Crystal record: GeN3Cl (P21/m)

This crystal was built from PbN3Cl (P21/m) by replacing Pb by Ge.

Method
Our DFT code relaxed the cell in PBEsol, with our DFT code's soft PAW datasets, plane waves to 420 eV, Gaussian smearing of 0.02 eV. That geometry also served for the hybrid HSE06 (VASP). A copy was also relaxed with the machine-learned potential MACE-MPA-0.

Computing times, on virtual CPUs of a shared AMD EPYC server
Method | k-points | One run
PBEsol (our DFT code) | 5×6×3 | 26 s on 1 CPU
r2SCAN (our DFT code) | 5×6×3 | 28 s on 1 CPU
PBE0 (VASP) | 3×3×2 | not given
HSE06 (VASP) | 3×3×2 | not given
MACE-MPA-0 | n/a | under 1 s on 1 CPU
One run is the wall time to compute the 10-atom cell from scratch, at fixed geometry with those k-points, plus any analysis of its bands, orbitals and charges, which differs between methods.

The cell's proportions changed by 31% as it relaxed.

Structure
data_GeN3Cl
_symmetry_space_group_name_H-M 'P21/m'
_symmetry_Int_Tables_number 11
_cell_length_a 5.724
_cell_length_b 3.612
_cell_length_c 8.138
_cell_angle_alpha 90
_cell_angle_beta 94.93
_cell_angle_gamma 90
loop_
_atom_site_label
_atom_site_fract_x
_atom_site_fract_y
_atom_site_fract_z
N1 0.8601 0.25 0.1705
N2 0.6463 0.25 0.1615
N3 0.4451 0.25 0.1515
Cl1 0.2509 0.25 0.5297
Ge1 0.0429 0.75 0.2839

Properties
Property | PBEsol | HSE06 | MACE-MPA-0
Band gap (eV) | 2.90 | 3.91 | n/a
Formation energy (eV/atom) | 0.101 | n/a | 0.103
Volume per atom (Å³) | 16.76 | n/a | 19.59
Mean static permittivity | 30.5 | n/a | n/a

In PBEsol the gap is indirect; the valence edge is mainly N p and Ge s; the conduction edge is mainly Ge p. r2SCAN in our DFT code disagrees on the mean static permittivity, giving 11.8. rMS-RPBEl in the program VASP has no result, as its relaxation didn't settle in 14 steps.

Stability
At 0 K, PBEsol finds no imaginary vibration at the zone centre, though r2SCAN in our DFT code finds almost no stiffness against one strain. In PBEsol it is unstable against its elements.